Relaxed structures: In2GaBP4

The In and Ga atoms of In2GaBP4 were arranged in different patterns on the sites that they share. All patterns used one cell of 16 atoms with 6 of these sites, and the atoms and the lattice relaxed.

In2GaBP4 (Pmm2), relaxed in HSE06 (VASP):
{"group": "Pmm2", "cell": {"a": 3.794, "b": 7.626, "c": 5.599}, "sites": [["B", "1c", 0.5, 0, 0.5132], ["Ga", "1d", 0.5, 0.5, 0.4936], ["In", "2g", 0, 0.2294, 0.0011], ["P", "1a", 0, 0, 0.3244], ["P", "1b", 0, 0.5, 0.2495], ["P", "2h", 0.5, 0.2208, 0.7086]]}

In2GaBP4 (Aem2), relaxed in HSE06 (VASP):
{"group": "Aem2", "cell": {"a": 7.744, "b": 7.605, "c": 10.936}, "sites": [["B", "4a", 0, 0, 0.4918], ["Ga", "4c", 0.2166, 0.25, 0.7498], ["In", "4b", 0.5, 0, 0.0003], ["In", "4c", 0.2291, 0.25, 0.2475], ["P", "4c", 0.0082, 0.25, 0.5901], ["P", "4c", 0.4809, 0.25, 0.6475], ["P", "8d", 0.2084, 0.0113, 0.8865]]}

In2GaBP4 (Aem2), relaxed in PBEsol (VASP):
{"group": "Aem2", "cell": {"a": 7.723, "b": 7.575, "c": 10.893}, "sites": [["B", "4a", 0, 0, 0.4923], ["Ga", "4c", 0.2149, 0.25, 0.7498], ["In", "4b", 0.5, 0, 0], ["In", "4c", 0.2294, 0.25, 0.2472], ["P", "4c", 0.0081, 0.25, 0.5891], ["P", "4c", 0.4796, 0.25, 0.6483], ["P", "8d", 0.2082, 0.0117, 0.8867]]}

In2GaBP4 (Aem2), relaxed in r2SCAN (VASP):
{"group": "Aem2", "cell": {"a": 7.76, "b": 7.631, "c": 10.929}, "sites": [["B", "4a", 0, 0, 0.4911], ["Ga", "4c", 0.217, 0.25, 0.7499], ["In", "4b", 0.5, 0, 0.0006], ["In", "4c", 0.2294, 0.25, 0.2476], ["P", "4c", 0.0086, 0.25, 0.5905], ["P", "4c", 0.4805, 0.25, 0.6478], ["P", "8d", 0.2088, 0.0118, 0.8862]]}

In2GaBP4 (P1), relaxed in HSE06 (VASP):
16
Lattice="-3.8041 0.0022 -5.5258 3.8054 -0.0003 -5.5267 0.0025 -7.6887 0.0013" pbc="T T T"
P -0.072 -3.824 -9.764
P 0.022 -7.665 -9.237
In 1.911 -3.869 -8.272
B -1.864 -7.661 -8.207
B 1.875 -7.654 -8.199
P -1.909 -1.7 -7.175
P -1.82 -5.993 -7.07
P 1.91 -1.6 -7.099
P 1.827 -6.085 -6.996
Ga -0.008 -5.97 -5.52
In -3.785 -5.934 -5.515
In -0.015 -1.762 -5.508
In -3.786 -1.711 -5.519
P 0.073 -3.962 -4.3
P -0.025 -7.602 -3.776
Ga 1.899 -3.875 -2.831

In2GaBP4 (P1), relaxed in PBEsol (VASP):
16
Lattice="-3.7914 0.0023 -5.5056 3.7937 -0.0004 -5.507 0.0027 -7.6706 0.0013" pbc="T T T"
P -0.074 -3.812 -9.729
P 0.022 -7.644 -9.19
B -1.862 -7.643 -8.183
B 1.873 -7.635 -8.171
In 1.908 -3.861 -8.238
P -1.903 -1.7 -7.16
P -1.81 -5.979 -7.05
P 1.907 -1.596 -7.074
P 1.821 -6.072 -6.967
Ga -0.009 -5.963 -5.501
In -3.767 -5.922 -5.492
In -0.018 -1.755 -5.487
In -3.768 -1.698 -5.496
P 0.073 -3.959 -4.293
P -0.026 -7.581 -3.752
Ga 1.889 -3.868 -2.821

In2GaBP4 (P1), relaxed in r2SCAN (VASP):
16
Lattice="-3.82 0.0032 -5.5263 3.8183 -0.0002 -5.5251 0.0034 -7.7036 0.002" pbc="T T T"
P -0.078 -3.83 -9.76
P 0.021 -7.678 -9.237
In 1.916 -3.877 -8.273
B -1.859 -7.675 -8.199
B 1.874 -7.668 -8.19
P -1.918 -1.71 -7.177
P -1.823 -5.998 -7.067
P 1.915 -1.606 -7.097
P 1.829 -6.092 -6.988
Ga -0.008 -5.978 -5.519
In -3.799 -5.941 -5.517
In -0.018 -1.769 -5.508
In -3.801 -1.715 -5.521
P 0.075 -3.974 -4.298
P -0.032 -7.613 -3.783
Ga 1.904 -3.884 -2.835

In2GaBP4 (Amm2), relaxed in HSE06 (VASP):
{"group": "Amm2", "cell": {"a": 7.732, "b": 7.625, "c": 10.977}, "sites": [["B", "4d", 0, 0.2418, 0.741], ["Ga", "4c", 0.2238, 0, 0.4997], ["In", "4c", 0.2216, 0, 0.9989], ["In", "4e", 0.5, 0.2477, 0.2507], ["P", "2a", 0, 0, 0.3459], ["P", "2a", 0, 0, 0.834], ["P", "2b", 0.5, 0, 0.4028], ["P", "2b", 0.5, 0, 0.8915], ["P", "8f", 0.209, 0.2407, 0.6363]]}

In2GaBP4 (Amm2), relaxed in PBEsol (VASP):
{"group": "Amm2", "cell": {"a": 7.712, "b": 7.596, "c": 10.935}, "sites": [["B", "4d", 0, 0.2429, 0.7415], ["Ga", "4c", 0.2232, 0, 0.4998], ["In", "4c", 0.2208, 0, 0.9985], ["In", "4e", 0.5, 0.2469, 0.2504], ["P", "2a", 0, 0, 0.3451], ["P", "2a", 0, 0, 0.8326], ["P", "2b", 0.5, 0, 0.4042], ["P", "2b", 0.5, 0, 0.8915], ["P", "8f", 0.2089, 0.2407, 0.6365]]}

In2GaBP4 (Amm2), relaxed in r2SCAN (VASP):
{"group": "Amm2", "cell": {"a": 7.746, "b": 7.66, "c": 10.973}, "sites": [["B", "4d", 0, 0.2392, 0.7401], ["Ga", "4c", 0.2245, 0, 0.4996], ["In", "4c", 0.2216, 0, 0.9993], ["In", "4e", 0.5, 0.248, 0.2511], ["P", "2a", 0, 0, 0.3469], ["P", "2a", 0, 0, 0.8341], ["P", "2b", 0.5, 0, 0.4029], ["P", "2b", 0.5, 0, 0.8919], ["P", "8f", 0.2095, 0.24, 0.636]]}
